Relaxed structures: HgZn4STe4

In HgZn4STe4, a fraction x of the Zn atoms was replaced by Cd. Every composition used one cell of 20 atoms with 8 of these sites, and the atoms and the lattice relaxed.

HgZn4STe4 (I-4), relaxed in r2SCAN (VASP):
{"group": "I-4", "cell": {"a": 9.558, "c": 6.048}, "sites": [["Hg", "2c", 0, 0.5, 0.25], ["S", "2a", 0, 0, 0], ["Te", "8g", 0.1077, 0.2849, 0.5177], ["Zn", "8g", 0.0928, 0.819, 0.7744]]}

HgZn4STe4 (I-4), relaxed in GAM (VASP):
{"group": "I-4", "cell": {"a": 9.852, "c": 6.238}, "sites": [["Hg", "2c", 0, 0.5, 0.25], ["S", "2a", 0, 0, 0], ["Te", "8g", 0.1082, 0.285, 0.516], ["Zn", "8g", 0.0915, 0.8182, 0.7736]]}

Hg2Zn5Cd3S2Te8 (P1), relaxed in PBEsol (VASP):
20
Lattice="-0.0009 -0.01 6.1459 -9.6897 -0.0716 0.0014 -0.0716 -9.6784 0.0158" pbc="T T T"
Te -5.981 -2.065 0.044
S -0.059 -0.118 0.085
Zn -1.841 -8.828 1.399
Zn -7.985 -1.021 1.395
Hg -0.055 -4.783 1.557
Cd -5.752 -6.675 1.711
Cd -3.944 -3.054 1.709
Te -6.979 -8.848 2.954
Te -1.174 -6.868 3.042
Te -2.687 -0.961 3.063
Te -8.666 -2.845 3.172
S -4.877 -4.858 3.26
Zn -3.092 -5.767 4.48
Zn -6.659 -3.964 4.491
Hg -4.848 -0.059 4.614
Cd -8.914 -7.985 4.774
Zn -0.86 -1.801 4.77
Te -7.692 -5.819 6.05
Te -2.033 -3.845 5.96
Te -3.765 -7.691 6.157

Hg2Zn5Cd3S2Te8 (P1), relaxed in GAM (VASP):
20
Lattice="-0.0015 -0.0104 6.3811 -10.0748 -0.0771 0.0024 -0.0771 -10.0613 0.0163" pbc="T T T"
Te -3.907 -7.981 0.019
Te -6.225 -2.147 0.041
S -0.058 -0.124 0.087
Zn -1.901 -9.185 1.457
Zn -8.313 -1.072 1.453
Hg -0.06 -4.979 1.619
Cd -5.989 -6.954 1.766
Cd -4.107 -3.164 1.764
Te -7.256 -9.202 3.069
Te -1.231 -7.14 3.166
Te -2.799 -1.003 3.18
Te -9.01 -2.966 3.295
S -5.075 -5.054 3.382
Zn -3.234 -5.98 4.652
Zn -6.909 -4.135 4.671
Hg -5.035 -0.051 4.8
Cd -9.258 -8.29 4.935
Zn -0.903 -1.869 4.95
Te -2.116 -3.994 6.198
Te -7.997 -6.055 6.286

HgZn2Cd2STe4 (C2), relaxed in r2SCAN (VASP):
{"group": "C2", "cell": {"a": 13.77, "b": 6.244, "c": 9.836, "beta": 134.4}, "sites": [["Cd", "4c", 0.0884, 0.2235, 0.2743], ["Hg", "2b", 0, 0.748, 0.5], ["S", "2a", 0, 0.9698, 0], ["Te", "4c", 0.1164, 0.5012, 0.8245], ["Te", "4c", 0.2131, 0.0191, 0.6198], ["Zn", "4c", 0.1833, 0.7723, 0.0877]]}

HgZn2Cd2STe4 (C2), relaxed in PBEsol (VASP):
{"group": "C2", "cell": {"a": 13.668, "b": 6.195, "c": 9.748, "beta": 134.48}, "sites": [["Cd", "4c", 0.0884, 0.2242, 0.2746], ["Hg", "2b", 0, 0.7482, 0.5], ["S", "2a", 0, 0.9715, 0], ["Te", "4c", 0.1164, 0.5003, 0.8244], ["Te", "4c", 0.213, 0.0184, 0.6197], ["Zn", "4c", 0.1823, 0.7722, 0.0869]]}

HgZn2Cd2STe4 (C2), relaxed in GAM (VASP):
{"group": "C2", "cell": {"a": 14.201, "b": 6.433, "c": 10.133, "beta": 134.43}, "sites": [["Cd", "4c", 0.0893, 0.2264, 0.2765], ["Hg", "2b", 0, 0.7467, 0.5], ["S", "2a", 0, 0.972, 0], ["Te", "4c", 0.1172, 0.4997, 0.8252], ["Te", "4c", 0.2128, 0.018, 0.6193], ["Zn", "4c", 0.1803, 0.7716, 0.0859]]}

HgZnCd3STe4 (P1), relaxed in r2SCAN (VASP):
20
Lattice="-0.0224 0.0039 6.3339 -9.9761 -0.0307 0.0354 -0.0307 -10.0054 -0.0061" pbc="T T T"
Te -6.108 -2.017 0.124
S -9.879 -0.09 0.127
Cd -1.881 -9.046 1.447
Zn -8.142 -0.939 1.455
Hg -0.07 -5.007 1.59
Cd -5.881 -6.924 1.754
Cd -4.07 -3.172 1.752
Te -7.152 -9.087 3.072
Te -8.93 -2.883 3.095
Te -2.941 -1.015 3.172
Te -1.146 -7.002 3.27
S -4.917 -5.076 3.274
Zn -3.18 -5.924 4.601
Cd -6.864 -4.057 4.634
Hg -5.054 -0.018 4.777
Cd -9.084 -8.188 4.933
Cd -0.889 -1.904 4.907
Te -3.969 -7.869 6.241
Te -2.16 -4.067 6.225
Te -7.956 -6.031 6.354

HgZnCd3STe4 (P1), relaxed in PBEsol (VASP):
20
Lattice="-0.0197 0.0034 6.2775 -9.8874 -0.027 0.0311 -0.027 -9.9112 -0.0054" pbc="T T T"
Te -6.048 -1.997 0.12
S -9.794 -0.084 0.12
Cd -1.858 -8.959 1.432
Zn -8.07 -0.934 1.443
Hg -0.065 -4.959 1.571
Cd -5.83 -6.852 1.738
Cd -4.032 -3.141 1.733
Te -7.083 -8.999 3.043
Te -8.852 -2.857 3.071
Te -2.912 -1.004 3.141
Te -1.128 -6.937 3.241
S -4.873 -5.024 3.241
Zn -3.149 -5.874 4.563
Cd -6.798 -4.015 4.589
Hg -5.005 -0.015 4.728
Cd -8.999 -8.108 4.885
Cd -0.883 -1.882 4.864
Te -3.931 -7.797 6.191
Te -2.136 -4.028 6.169
Te -7.879 -5.971 6.293

HgZnCd3STe4 (P1), relaxed in GAM (VASP):
20
Lattice="-0.0211 0.0048 6.5207 -10.2815 -0.0325 0.0332 -0.0325 -10.3009 -0.0075" pbc="T T T"
Te -6.296 -2.08 0.128
S -10.179 -0.093 0.125
Cd -1.931 -9.316 1.498
Zn -8.413 -0.968 1.49
Hg -0.071 -5.151 1.637
Cd -6.066 -7.125 1.794
Cd -4.187 -3.262 1.794
Te -7.368 -9.352 3.16
Te -9.196 -2.971 3.195
Te -3.029 -1.05 3.263
Te -1.182 -7.211 3.367
S -5.065 -5.225 3.365
Zn -3.299 -6.1 4.73
Cd -7.066 -4.18 4.779
Hg -5.206 -0.015 4.918
Cd -0.92 -1.956 5.041
Cd -9.354 -8.426 5.067
Te -4.082 -8.103 6.435
Te -2.221 -4.183 6.408
Te -8.197 -6.214 6.537

HgCd4STe4 (I-4), relaxed in r2SCAN (VASP):
{"group": "I-4", "cell": {"a": 10.148, "c": 6.424}, "sites": [["Cd", "8g", 0.0925, 0.8126, 0.7731], ["Hg", "2c", 0, 0.5, 0.25], ["S", "2a", 0, 0, 0], ["Te", "8g", 0.1016, 0.2939, 0.5011]]}

HgCd4STe4 (I-4), relaxed in PBEsol (VASP):
{"group": "I-4", "cell": {"a": 10.049, "c": 6.365}, "sites": [["Cd", "8g", 0.0925, 0.8127, 0.773], ["Hg", "2c", 0, 0.5, 0.25], ["S", "2a", 0, 0, 0], ["Te", "8g", 0.1015, 0.2939, 0.5013]]}

HgCd4STe4 (I-4), relaxed in GAM (VASP):
{"group": "I-4", "cell": {"a": 10.444, "c": 6.613}, "sites": [["Cd", "8g", 0.0927, 0.8133, 0.7726], ["Hg", "2c", 0, 0.5, 0.25], ["S", "2a", 0, 0, 0], ["Te", "8g", 0.1021, 0.2938, 0.5019]]}
